Relaxed structures: Na2PbMnBr6

One point defect at a time was put into Na2PbMnBr6: Na vacancy (site 2 of 2); Br vacancy (site 2 of 2). The perfect cell has 30 atoms. Its lattice was held, and the atoms relaxed.

Na2PbMnBr6 (R3), spin-polarized, relaxed in r2SCAN:
{"group": "R3", "cell": {"a": 7.293, "c": 19.723}, "sites": [["Br", "9b", 0.0015, 0.7079, 0.396], ["Br", "9b", 0.0328, 0.3432, 0.9046], ["Mn", "3a", 0, 0, 0.3086], ["Na", "3a", 0, 0, 0.5053], ["Na", "3a", 0, 0, 0.9982], ["Pb", "3a", 0, 0, 0.8041]]}

A neutral Na vacancy (site 2 of 2) in Na2PbMnBr6 (R3), 30-atom cell, spin-polarized, relaxed in r2SCAN:
29
Lattice="-3.6467 6.3162 0 3.6467 6.3162 0 0 0 -19.7228" pbc="T T T"
Br 1.088 2.379 -18.48
Br -2.13 4.184 -18.48
Br 1.042 6.069 -18.48
Pb 0 8.422 -16.952
Na 0 4.211 -16.247
Br -1.423 6.504 -15.023
Br 2.372 8.148 -15.023
Br -0.949 10.613 -15.023
Mn 0 0 -13.504
Na 0 8.422 -13.084
Br 0.964 1.923 -11.979
Br -2.464 4.52 -11.979
Br 1.5 6.19 -11.979
Pb 0 4.211 -10.373
Br -0.912 6.411 -8.47
Br 2.198 8.637 -8.47
Br -1.286 10.217 -8.47
Mn 0 8.422 -7.151
Na 0 4.211 -6.639
Br 1.113 6.629 -5.383
Br -2.108 8.354 -5.383
Br 0.996 10.281 -5.383
Pb 0 0 -3.89
Na 0 8.422 -3.186
Br -0.99 2.172 -1.895
Br 2.26 4.373 -1.895
Br -1.27 6.087 -1.895
Mn 0 4.211 -0.461
Na 0 0 -0.021

A neutral Na vacancy (site 2 of 2) in Na2PbMnBr6 (R3), 30-atom cell, spin-polarized, relaxed in PBEsol:
29
Lattice="-3.6303 6.2879 0 3.6303 6.2879 0 0 0 -19.4086" pbc="T T T"
Na 0 0 -19.386
Br 1.105 2.412 -18.208
Br -2.094 4.124 -18.208
Br 0.989 6.039 -18.208
Pb 0 8.384 -16.677
Na 0 4.192 -15.943
Br -1.455 6.504 -14.796
Br 2.355 8.064 -14.796
Br -0.9 10.584 -14.796
Mn 0 0 -13.297
Na 0 8.384 -12.832
Br 0.913 1.906 -11.817
Br -2.436 4.544 -11.817
Br 1.523 6.126 -11.817
Pb 0 4.192 -10.206
Br -0.862 6.409 -8.326
Br 2.141 8.625 -8.326
Br -1.28 10.118 -8.326
Mn 0 8.384 -7.02
Na 0 4.192 -6.493
Br 1.119 6.646 -5.313
Br -2.064 8.283 -5.313
Br 0.945 10.222 -5.313
Pb 0 0 -3.824
Na 0 8.384 -3.086
Br -0.935 2.175 -1.875
Br 2.214 4.391 -1.875
Br -1.279 6.01 -1.875
Mn 0 4.192 -0.455

A neutral Br vacancy (site 2 of 2) in Na2PbMnBr6 (R3), 30-atom cell, spin-polarized, relaxed in r2SCAN:
29
Lattice="-3.6467 6.3162 0 3.6467 6.3162 0 0 0 -19.7228" pbc="T T T"
Br -2.121 4.258 -18.461
Br 1.055 2.412 -18.429
Br 1.087 6.132 -18.448
Pb -0.007 8.486 -17.038
Na 0.07 4.335 -16.321
Br -1.399 6.513 -15.01
Br 2.333 8.457 -14.962
Br -0.916 10.626 -14.886
Mn -0.119 0.233 -13.738
Na -0.018 8.368 -13.043
Br 1.564 6.176 -11.95
Br -2.605 7.936 -11.85
Pb -0.461 4.155 -10.638
Na 3.551 6.248 -9.635
Br -1.034 6.292 -8.513
Br 2.285 8.522 -8.478
Br -1.151 10.199 -8.452
Mn 0.015 8.379 -7.091
Na 0.086 4.167 -6.764
Br 1.106 6.536 -5.378
Br -2.109 8.378 -5.327
Br 1.157 10.25 -5.297
Pb -3.608 6.27 -3.92
Na 0.04 8.417 -3.208
Br -0.988 2.174 -1.864
Br -1.234 6.135 -1.861
Br 2.301 4.346 -1.837
Mn 0.006 4.222 -0.523
Na 0.017 0.037 -0.062

A neutral Br vacancy (site 2 of 2) in Na2PbMnBr6 (R3), 30-atom cell, spin-polarized, relaxed in PBEsol:
29
Lattice="-3.6303 6.2879 0 3.6303 6.2879 0 0 0 -19.4086" pbc="T T T"
Br 1.107 2.429 -18.16
Br -2.076 4.178 -18.164
Br 1.035 6.082 -18.177
Pb 0.021 8.419 -16.705
Na 0.105 4.27 -16.007
Br -1.348 6.465 -14.695
Br 2.362 8.307 -14.712
Br -0.824 10.56 -14.614
Mn -0.027 0.169 -13.447
Na 0.045 8.321 -12.776
Br 1.657 6.102 -11.712
Br -2.596 7.958 -11.628
Pb -0.343 4.183 -10.507
Na 3.529 6.271 -9.345
Br -0.967 6.294 -8.437
Br 2.153 8.611 -8.437
Br -1.301 10.096 -8.448
Mn -0.062 8.392 -7.036
Na 0.018 4.174 -6.6
Br 1.125 6.592 -5.371
Br -2.124 8.297 -5.316
Br 0.998 10.24 -5.317
Pb 3.615 6.265 -3.827
Na 0.012 8.378 -3.165
Br -1.251 6.045 -1.859
Br -0.965 2.178 -1.842
Br 2.243 4.353 -1.831
Mn 0 4.201 -0.49
Na -3.603 6.311 -0.01
